Relaxed structures: TiMoGe

Hydrostatic pressure was applied to TiMoGe. The atoms and the lattice relaxed at each pressure.

TiMoGe (Pnma), relaxed in OFR2 (VASP):
{"group": "Pnma", "cell": {"a": 6.761, "b": 3.377, "c": 8.197}, "sites": [["Ge", "4c", 0.2412, 0.25, 0.1384], ["Mo", "4c", 0.132, 0.25, 0.4354], ["Ti", "4c", 0.0552, 0.25, 0.8317]]}

TiMoGe (Pnma), at 2.5 GPa, relaxed in r2SCAN (VASP):
{"group": "Pnma", "cell": {"a": 6.76, "b": 3.379, "c": 8.195}, "sites": [["Ge", "4c", 0.2415, 0.25, 0.1382], ["Mo", "4c", 0.1323, 0.25, 0.4354], ["Ti", "4c", 0.0546, 0.25, 0.8315]]}

TiMoGe (Pnma), at 2.5 GPa, relaxed in PBEsol (VASP):
{"group": "Pnma", "cell": {"a": 6.73, "b": 3.34, "c": 8.16}, "sites": [["Ge", "4c", 0.2411, 0.25, 0.1381], ["Mo", "4c", 0.1313, 0.25, 0.4345], ["Ti", "4c", 0.0548, 0.25, 0.8313]]}

TiMoGe (Pnma), at 2.5 GPa, relaxed in OFR2 (VASP):
{"group": "Pnma", "cell": {"a": 6.734, "b": 3.359, "c": 8.168}, "sites": [["Ge", "4c", 0.241, 0.25, 0.1383], ["Mo", "4c", 0.1321, 0.25, 0.4351], ["Ti", "4c", 0.0552, 0.25, 0.8317]]}

TiMoGe (Pnma), at 5 GPa, relaxed in r2SCAN (VASP):
{"group": "Pnma", "cell": {"a": 6.733, "b": 3.361, "c": 8.168}, "sites": [["Ge", "4c", 0.2413, 0.25, 0.1382], ["Mo", "4c", 0.1324, 0.25, 0.4351], ["Ti", "4c", 0.0545, 0.25, 0.8317]]}

TiMoGe (Pnma), at 5 GPa, relaxed in PBEsol (VASP):
{"group": "Pnma", "cell": {"a": 6.702, "b": 3.323, "c": 8.134}, "sites": [["Ge", "4c", 0.2408, 0.25, 0.138], ["Mo", "4c", 0.1314, 0.25, 0.4342], ["Ti", "4c", 0.0548, 0.25, 0.8314]]}

TiMoGe (Pnma), at 5 GPa, relaxed in OFR2 (VASP):
{"group": "Pnma", "cell": {"a": 6.707, "b": 3.342, "c": 8.142}, "sites": [["Ge", "4c", 0.2406, 0.25, 0.138], ["Mo", "4c", 0.1321, 0.25, 0.4347], ["Ti", "4c", 0.0553, 0.25, 0.8316]]}

TiMoGe (Pnma), at 7.5 GPa, relaxed in r2SCAN (VASP):
{"group": "Pnma", "cell": {"a": 6.708, "b": 3.345, "c": 8.142}, "sites": [["Ge", "4c", 0.2411, 0.25, 0.138], ["Mo", "4c", 0.1325, 0.25, 0.4348], ["Ti", "4c", 0.0546, 0.25, 0.8317]]}

TiMoGe (Pnma), at 7.5 GPa, relaxed in PBEsol (VASP):
{"group": "Pnma", "cell": {"a": 6.677, "b": 3.307, "c": 8.109}, "sites": [["Ge", "4c", 0.2405, 0.25, 0.1378], ["Mo", "4c", 0.1315, 0.25, 0.4339], ["Ti", "4c", 0.0549, 0.25, 0.8314]]}

TiMoGe (Pnma), at 7.5 GPa, relaxed in OFR2 (VASP):
{"group": "Pnma", "cell": {"a": 6.681, "b": 3.326, "c": 8.116}, "sites": [["Ge", "4c", 0.2402, 0.25, 0.1377], ["Mo", "4c", 0.1322, 0.25, 0.4343], ["Ti", "4c", 0.0554, 0.25, 0.8314]]}
